Relaxed structures: FeSbO4

One point defect at a time was put into FeSbO4: O vacancy (next to 2 Fe and 1 Sb); Fe vacancy; Sb vacancy. The perfect cell has 24 atoms. Its lattice was held, and the atoms relaxed.

FeSbO4 (Cmmm), spin-polarized, relaxed in PBEsol:
{"group": "Cmmm", "cell": {"a": 6.454, "b": 6.683, "c": 3.092}, "sites": [["Fe", "2c", 0, 0.5, 0.5], ["O", "4g", 0.1936, 0.5, 0], ["O", "4j", 0, 0.1951, 0.5], ["Sb", "2a", 0, 0, 0]]}

A neutral O vacancy (next to 2 Fe and 1 Sb) in FeSbO4 (Cmmm), 24-atom cell, spin-polarized, relaxed in PBEsol:
23
Lattice="0 0 -6.184 6.4542 0 0 0 -6.6833 0" pbc="T T T"
O 6.443 -5.395 -4.662
O 6.443 -1.288 -4.662
O 3.157 -4.66 -4.646
Fe 6.405 -3.342 -4.642
O 3.157 -2.023 -4.646
Fe 3.357 0 -4.611
O 1.185 -3.342 -3.092
Sb 3.153 -3.342 -3.092
O 5.129 -3.342 -3.092
Sb 0.047 0 -3.092
O 2.018 0 -3.092
O 4.514 0 -3.092
Fe 3.358 0 -1.573
O 6.443 -5.395 -1.522
O 3.157 -4.66 -1.538
Fe 6.405 -3.342 -1.541
O 3.157 -2.023 -1.538
O 6.443 -1.288 -1.522
O 1.223 -3.342 0
Sb 3.202 -3.342 0
O 5.164 -3.342 0
Sb 0.627 0 0
O 4.196 0 0

A neutral Fe vacancy in FeSbO4 (Cmmm), 24-atom cell, spin-polarized, relaxed in PBEsol:
{"group": "Pmmm", "cell": {"a": 6.184, "b": 6.454, "c": 6.683}, "sites": [["Fe", "1c", 0, 0, 0.5], ["Fe", "1d", 0.5, 0, 0.5], ["Fe", "1e", 0, 0.5, 0], ["O", "2q", 0, 0, 0.215], ["O", "2r", 0, 0.5, 0.3096], ["O", "2s", 0.5, 0, 0.1942], ["O", "2t", 0.5, 0.5, 0.3056], ["O", "4y", 0.2149, 0.3049, 0], ["O", "4z", 0.251, 0.1779, 0.5], ["Sb", "2i", 0.2453, 0, 0], ["Sb", "2l", 0.2588, 0.5, 0.5]]}

A neutral Sb vacancy in FeSbO4 (Cmmm), 24-atom cell, spin-polarized, relaxed in PBEsol:
23
Lattice="0 0 -6.184 6.4542 0 0 0 -6.6833 0" pbc="T T T"
Fe 3.227 0 -4.745
O 3.227 -4.64 -4.642
Fe 0 -3.342 -4.591
O 3.227 -2.043 -4.642
O 0 -5.166 -4.51
O 0 -1.517 -4.51
O 1.222 -3.342 -3.092
Sb 3.227 -3.342 -3.092
O 5.233 -3.342 -3.092
Sb 0 0 -3.093
O 2.052 0 -3.092
O 4.403 0 -3.092
O 0 -5.167 -1.675
O 0 -1.517 -1.675
Fe 0 -3.342 -1.592
O 3.227 -4.64 -1.541
O 3.227 -2.043 -1.541
Fe 3.227 0 -1.438
O 1.193 -3.342 0
Sb 3.227 -3.342 0
O 5.261 -3.342 0
O 2.136 0 0
O 4.318 0 0
